Relaxed structures: K4MgCdSn2

In K4MgCdSn2, one K atom in 16 (next to 4 K, 3 Mg and 4 Sn) was replaced by Rb, Sr or Ba. All runs used one cell of 32 atoms, in which the atoms and the lattice relaxed.

K4MgCdSn2 (P-6m2), relaxed in HSE12s:
{"group": "P-6m2", "cell": {"a": 5.227, "c": 12.496}, "sites": [["Cd", "1d", "1/3", "2/3", 0.5], ["K", "2g", 0, 0, 0.1612], ["K", "2i", "2/3", "1/3", 0.3407], ["Mg", "1c", "1/3", "2/3", 0], ["Sn", "1b", 0, 0, 0.5], ["Sn", "1e", "2/3", "1/3", 0]]}

K4MgCdSn2 (P-6m2), relaxed in HSE06:
{"group": "P-6m2", "cell": {"a": 5.223, "c": 12.425}, "sites": [["Cd", "1d", "1/3", "2/3", 0.5], ["K", "2g", 0, 0, 0.162], ["K", "2i", "2/3", "1/3", 0.3401], ["Mg", "1c", "1/3", "2/3", 0], ["Sn", "1b", 0, 0, 0.5], ["Sn", "1e", "2/3", "1/3", 0]]}

Rb substituting for K (next to 4 K, 3 Mg and 4 Sn) in K4MgCdSn2 (P-6m2), 1 in 16, relaxed in r2SCAN:
{"group": "P3m1", "cell": {"a": 10.521, "c": 12.178}, "sites": [["Cd", "1c", "2/3", "1/3", 0.5016], ["Cd", "3d", 0.1665, 0.333, 0.5012], ["K", "1a", 0, 0, 0.8354], ["K", "1b", "1/3", "2/3", 0.3396], ["K", "1b", "1/3", "2/3", 0.6606], ["K", "3d", 0.0003, 0.5002, 0.8337], ["K", "3d", 0.3337, 0.1669, 0.6621], ["K", "3d", 0.3359, 0.168, 0.342], ["K", "3d", 0.5003, 0.0006, 0.1621], ["Mg", "1c", "2/3", "1/3", 0.9962], ["Mg", "3d", 0.1668, 0.3336, 0.9973], ["Rb", "1a", 0, 0, 0.1743], ["Sn", "1a", 0, 0, 0.5054], ["Sn", "1b", "1/3", "2/3", 0.9981], ["Sn", "3d", 0.0003, 0.5001, 0.5003], ["Sn", "3d", 0.3345, 0.1673, 0.9976]]}

Rb substituting for K (next to 4 K, 3 Mg and 4 Sn) in K4MgCdSn2 (P-6m2), 1 in 16, relaxed in PBEsol:
{"group": "P3m1", "cell": {"a": 10.421, "c": 12.103}, "sites": [["Cd", "1c", "2/3", "1/3", 0.5021], ["Cd", "3d", 0.1665, 0.333, 0.5012], ["K", "1a", 0, 0, 0.8367], ["K", "1b", "1/3", "2/3", 0.3405], ["K", "1b", "1/3", "2/3", 0.66], ["K", "3d", 0.0002, 0.5001, 0.835], ["K", "3d", 0.3334, 0.1667, 0.6613], ["K", "3d", 0.3363, 0.1681, 0.3428], ["K", "3d", 0.5002, 0.0005, 0.1609], ["Mg", "1c", "2/3", "1/3", 0.9961], ["Mg", "3d", 0.1668, 0.3336, 0.9973], ["Rb", "1a", 0, 0, 0.172], ["Sn", "1a", 0, 0, 0.5043], ["Sn", "1b", "1/3", "2/3", 0.9979], ["Sn", "3d", 0.0003, 0.5001, 0.5005], ["Sn", "3d", 0.3344, 0.1672, 0.9977]]}

Rb substituting for K (next to 4 K, 3 Mg and 4 Sn) in K4MgCdSn2 (P-6m2), 1 in 16, relaxed in HSE12s:
{"group": "P3m1", "cell": {"a": 10.456, "c": 12.618}, "sites": [["Cd", "1c", "2/3", "1/3", 0.5025], ["Cd", "3d", 0.1665, 0.333, 0.5015], ["K", "1a", 0, 0, 0.8389], ["K", "1b", "1/3", "2/3", 0.3423], ["K", "1b", "1/3", "2/3", 0.6587], ["K", "3d", 0.0005, 0.5002, 0.8375], ["K", "3d", 0.3331, 0.1666, 0.6603], ["K", "3d", 0.3368, 0.1684, 0.345], ["K", "3d", 0.5004, 0.0007, 0.1575], ["Mg", "1c", "2/3", "1/3", 0.9955], ["Mg", "3d", 0.1666, 0.3333, 0.997], ["Rb", "1a", 0, 0, 0.1701], ["Sn", "1a", 0, 0, 0.5037], ["Sn", "1b", "1/3", "2/3", 0.998], ["Sn", "3d", 0.0003, 0.5001, 0.5012], ["Sn", "3d", 0.3343, 0.1671, 0.9968]]}

Rb substituting for K (next to 4 K, 3 Mg and 4 Sn) in K4MgCdSn2 (P-6m2), 1 in 16, relaxed in HSE06:
{"group": "P3m1", "cell": {"a": 10.448, "c": 12.566}, "sites": [["Cd", "1c", "2/3", "1/3", 0.5025], ["Cd", "3d", 0.1665, 0.333, 0.5015], ["K", "1a", 0, 0, 0.8386], ["K", "1b", "1/3", "2/3", 0.342], ["K", "1b", "1/3", "2/3", 0.6589], ["K", "3d", 0.0005, 0.5003, 0.8372], ["K", "3d", 0.3332, 0.1666, 0.6605], ["K", "3d", 0.3368, 0.1684, 0.3447], ["K", "3d", 0.5004, 0.0007, 0.1578], ["Mg", "1c", "2/3", "1/3", 0.9955], ["Mg", "3d", 0.1667, 0.3333, 0.9969], ["Rb", "1a", 0, 0, 0.1704], ["Sn", "1a", 0, 0, 0.5041], ["Sn", "1b", "1/3", "2/3", 0.998], ["Sn", "3d", 0.0003, 0.5002, 0.5011], ["Sn", "3d", 0.3343, 0.1672, 0.9968]]}

Sr substituting for K (next to 4 K, 3 Mg and 4 Sn) in K4MgCdSn2 (P-6m2), 1 in 16, relaxed in r2SCAN:
{"group": "P3m1", "cell": {"a": 10.529, "c": 11.983}, "sites": [["Cd", "1c", "2/3", "1/3", 0.5138], ["Cd", "3d", 0.1674, 0.3348, 0.4908], ["K", "1a", 0, 0, 0.8294], ["K", "1b", "1/3", "2/3", 0.3477], ["K", "1b", "1/3", "2/3", 0.6663], ["K", "3d", 0.0117, 0.5059, 0.1718], ["K", "3d", 0.3221, 0.1611, 0.6511], ["K", "3d", 0.3528, 0.1764, 0.3392], ["K", "3d", 0.5072, 0.0145, 0.8335], ["Mg", "1c", "2/3", "1/3", 0.0271], ["Mg", "3d", 0.1686, 0.3372, 0.9978], ["Sn", "1a", 0, 0, 0.4637], ["Sn", "1b", "1/3", "2/3", 0.9908], ["Sn", "3d", 0.0009, 0.5005, 0.5061], ["Sn", "3d", 0.3283, 0.1642, 0.0116], ["Sr", "1a", 0, 0, 0.1556]]}

Sr substituting for K (next to 4 K, 3 Mg and 4 Sn) in K4MgCdSn2 (P-6m2), 1 in 16, relaxed in PBEsol:
{"group": "P3m1", "cell": {"a": 10.424, "c": 11.975}, "sites": [["Cd", "1c", "2/3", "1/3", 0.5144], ["Cd", "3d", 0.1671, 0.3342, 0.4894], ["K", "1a", 0, 0, 0.8354], ["K", "1b", "1/3", "2/3", 0.3514], ["K", "1b", "1/3", "2/3", 0.6665], ["K", "3d", 0.0155, 0.5077, 0.1694], ["K", "3d", 0.3193, 0.1596, 0.6485], ["K", "3d", 0.3552, 0.1776, 0.3385], ["K", "3d", 0.5093, 0.0185, 0.8353], ["Mg", "1c", "2/3", "1/3", 0.0322], ["Mg", "3d", 0.1683, 0.3366, 0.9974], ["Sn", "1a", 0, 0, 0.4593], ["Sn", "1b", "1/3", "2/3", 0.9852], ["Sn", "3d", 0.0007, 0.5004, 0.507], ["Sn", "3d", 0.3289, 0.1645, 0.0145], ["Sr", "1a", 0, 0, 0.1556]]}

Sr substituting for K (next to 4 K, 3 Mg and 4 Sn) in K4MgCdSn2 (P-6m2), 1 in 16, relaxed in HSE06:
{"group": "P3m1", "cell": {"a": 10.496, "c": 12.222}, "sites": [["Cd", "1c", "2/3", "1/3", 0.5072], ["Cd", "3d", 0.1672, 0.3344, 0.4929], ["K", "1a", 0, 0, 0.8317], ["K", "1b", "1/3", "2/3", 0.3448], ["K", "1b", "1/3", "2/3", 0.6664], ["K", "3d", 0.0108, 0.5054, 0.1699], ["K", "3d", 0.3245, 0.1623, 0.6531], ["K", "3d", 0.3488, 0.1744, 0.3379], ["K", "3d", 0.5059, 0.0119, 0.8358], ["Mg", "1c", "2/3", "1/3", 0.023], ["Mg", "3d", 0.1689, 0.3377, 0.999], ["Sn", "1a", 0, 0, 0.4713], ["Sn", "1b", "1/3", "2/3", 0.994], ["Sn", "3d", 0.0008, 0.5004, 0.5037], ["Sn", "3d", 0.3291, 0.1645, 0.0107], ["Sr", "1a", 0, 0, 0.1523]]}

Ba substituting for K (next to 4 K, 3 Mg and 4 Sn) in K4MgCdSn2 (P-6m2), 1 in 16, relaxed in r2SCAN:
{"group": "P3m1", "cell": {"a": 10.545, "c": 12.03}, "sites": [["Ba", "1a", 0, 0, 0.1622], ["Cd", "1c", "2/3", "1/3", 0.5134], ["Cd", "3d", 0.1672, 0.3344, 0.4939], ["K", "1a", 0, 0, 0.829], ["K", "1b", "1/3", "2/3", 0.3474], ["K", "1b", "1/3", "2/3", 0.6638], ["K", "3d", 0.0092, 0.5046, 0.1699], ["K", "3d", 0.3249, 0.1624, 0.6539], ["K", "3d", 0.3499, 0.1749, 0.3432], ["K", "3d", 0.5054, 0.0107, 0.8304], ["Mg", "1c", "2/3", "1/3", 0.0139], ["Mg", "3d", 0.1696, 0.3392, 0.9958], ["Sn", "1a", 0, 0, 0.4786], ["Sn", "1b", "1/3", "2/3", 0.9893], ["Sn", "3d", 0.0008, 0.5004, 0.5048], ["Sn", "3d", 0.3315, 0.1658, 0.0089]]}

Ba substituting for K (next to 4 K, 3 Mg and 4 Sn) in K4MgCdSn2 (P-6m2), 1 in 16, relaxed in PBEsol:
{"group": "P3m1", "cell": {"a": 10.442, "c": 11.978}, "sites": [["Ba", "1a", 0, 0, 0.1608], ["Cd", "1c", "2/3", "1/3", 0.5137], ["Cd", "3d", 0.167, 0.334, 0.493], ["K", "1a", 0, 0, 0.8329], ["K", "1b", "1/3", "2/3", 0.3498], ["K", "1b", "1/3", "2/3", 0.6636], ["K", "3d", 0.0114, 0.5057, 0.1686], ["K", "3d", 0.3231, 0.1616, 0.652], ["K", "3d", 0.3506, 0.1753, 0.3427], ["K", "3d", 0.5062, 0.0124, 0.8318], ["Mg", "1c", "2/3", "1/3", 0.0149], ["Mg", "3d", 0.1693, 0.3386, 0.9964], ["Sn", "1a", 0, 0, 0.4748], ["Sn", "1b", "1/3", "2/3", 0.986], ["Sn", "3d", 0.0006, 0.5003, 0.5055], ["Sn", "3d", 0.3315, 0.1658, 0.0112]]}

Ba substituting for K (next to 4 K, 3 Mg and 4 Sn) in K4MgCdSn2 (P-6m2), 1 in 16, relaxed in HSE06:
{"group": "P3m1", "cell": {"a": 10.506, "c": 12.295}, "sites": [["Ba", "1a", 0, 0, 0.1597], ["Cd", "1c", "2/3", "1/3", 0.5089], ["Cd", "3d", 0.167, 0.3341, 0.495], ["K", "1a", 0, 0, 0.8324], ["K", "1b", "1/3", "2/3", 0.3447], ["K", "1b", "1/3", "2/3", 0.6641], ["K", "3d", 0.0089, 0.5044, 0.1673], ["K", "3d", 0.3256, 0.1628, 0.6555], ["K", "3d", 0.3486, 0.1743, 0.3419], ["K", "3d", 0.5044, 0.0088, 0.8332], ["Mg", "1c", "2/3", "1/3", 0.0113], ["Mg", "3d", 0.1696, 0.3392, 0.9972], ["Sn", "1a", 0, 0, 0.4818], ["Sn", "1b", "1/3", "2/3", 0.9928], ["Sn", "3d", 0.0006, 0.5003, 0.5036], ["Sn", "3d", 0.3316, 0.1658, 0.0078]]}
